Relaxed structures: Hg3Zn2Te5

In Hg3Zn2Te5, every Te atom was replaced by S or Se. Each began in the structure of Hg3Zn2Te5, and the atoms and the lattice relaxed within its symmetry.

Hg3Zn2Te5 (Imm2), relaxed in r2SCAN:
{"group": "Imm2", "cell": {"a": 4.503, "b": 22.528, "c": 6.409}, "sites": [["Hg", "2a", 0, 0, 0.0018], ["Hg", "4d", 0, 0.1995, 0.0019], ["Te", "2b", 0, 0.5, 0.2316], ["Te", "4d", 0, 0.0998, 0.2729], ["Te", "4d", 0, 0.3061, 0.2349], ["Zn", "4d", 0, 0.4026, 0.9987]]}

Hg3Zn2Te5 (Imm2), relaxed in PBEsol:
{"group": "Imm2", "cell": {"a": 4.467, "b": 22.337, "c": 6.347}, "sites": [["Hg", "2a", 0, 0, 0.0021], ["Hg", "4d", 0, 0.1994, 0.0013], ["Te", "2b", 0, 0.5, 0.2326], ["Te", "4d", 0, 0.0998, 0.2727], ["Te", "4d", 0, 0.3059, 0.2349], ["Zn", "4d", 0, 0.4026, 0.9987]]}

Hg3Zn2Te5 (Imm2), relaxed in r2SCAN+D4:
{"group": "Imm2", "cell": {"a": 4.482, "b": 22.431, "c": 6.382}, "sites": [["Hg", "2a", 0, 0, 0.0018], ["Hg", "4d", 0, 0.1997, 0.0023], ["Te", "2b", 0, 0.5, 0.2314], ["Te", "4d", 0, 0.0998, 0.2728], ["Te", "4d", 0, 0.3063, 0.235], ["Zn", "4d", 0, 0.4027, 0.9983]]}

Hg3Zn2S5 (Imm2), relaxed in PBEsol:
{"group": "Imm2", "cell": {"a": 3.974, "b": 19.96, "c": 5.713}, "sites": [["Hg", "2a", 0, 0, 0.9994], ["Hg", "4d", 0, 0.1989, 0.9954], ["S", "2b", 0, 0.5, 0.776], ["S", "4d", 0, 0.0993, 0.7204], ["S", "4d", 0, 0.3076, 0.77], ["Zn", "4d", 0, 0.4029, 0.0015]]}

Hg3Zn2Se5 (Imm2), relaxed in PBEsol:
{"group": "Imm2", "cell": {"a": 4.172, "b": 20.906, "c": 5.968}, "sites": [["Hg", "2a", 0, 0, 0.0017], ["Hg", "4d", 0, 0.1989, 0.0027], ["Se", "2b", 0, 0.5, 0.2274], ["Se", "4d", 0, 0.0995, 0.2776], ["Se", "4d", 0, 0.3069, 0.2315], ["Zn", "4d", 0, 0.4029, 0.9987]]}

Hg3Zn2Se5 (Imm2), relaxed in r2SCAN+D4:
{"group": "Imm2", "cell": {"a": 4.177, "b": 20.967, "c": 5.998}, "sites": [["Hg", "2b", 0, 0.5, 0.9991], ["Hg", "4d", 0, 0.3006, 0.9954], ["Se", "2a", 0, 0, 0.7745], ["Se", "4d", 0, 0.1925, 0.7684], ["Se", "4d", 0, 0.4005, 0.7223], ["Zn", "4d", 0, 0.097, 0.002]]}
